GaAlB2N4 (R3m)

The starting structure is that of BN (F-43m), with 1/4 of the B replaced by Al and 1/4 of the B replaced by Ga in one ordered arrangement.

Method
Structure relaxed by PBEsol in the program VASP. Also run on that structure: SCAN (VASP). Relaxed separately: the machine-learned potential PET-OMAD-S.

Computing times, on virtual CPUs of a shared server
Method | k-points | One run
PBEsol (VASP) | 11×11×11 | 98 s on 1 CPU
SCAN (VASP) | 11×11×11 | 3.7 min on 2 CPUs
PET-OMAD-S | n/a | under 1 s on 1 CPU
One run is the wall time to compute the 8-atom cell from scratch, at fixed geometry with those k-points, plus any analysis of its bands, orbitals and charges, which differs between methods.

The hardness isn't simulated, but is estimated as 0.151 times the shear modulus, by Teter's empirical rule. In tests on known covalent crystals, that was typically within 20% of the measured hardness, and at times 50% off. It leaves out the hardening of real samples by alloying, dopants and other defects.

Structure
{"space_group": "R3m (No. 160, hexagonal axes)", "abc_angstrom": [2.865, 2.865, 28.22], "angles": [90, 90, 120], "sites": [["B", "3a", 0, 0, 0.007], ["B", "3a", 0, 0, 0.7464], ["N", "3a", 0, 0, 0.3222], ["N", "3a", 0, 0, 0.5627], ["N", "3a", 0, 0, 0.7997], ["N", "3a", 0, 0, 0.0611], ["Al", "3a", 0, 0, 0.2555], ["Ga", "3a", 0, 0, 0.4954]]}

Properties
Property | PBEsol | PET-OMAD-S | SCAN
Band gap (eV) | 2.58 | n/a | 3.17
Formation energy (eV/atom) | −0.848 | −0.845 | n/a
Volume per atom (Å³) | 8.36 | 8.37 | n/a
Mean static permittivity | 10.3 | n/a | n/a
Bulk modulus (GPa) | 252 | 249 | n/a
Vickers hardness estimate (GPa) | 20.6 | 20.3 | n/a

In PBEsol the gap is indirect; the valence edge is mainly N p.

Stability
At 0 K, PBEsol finds no imaginary vibration at the zone centre.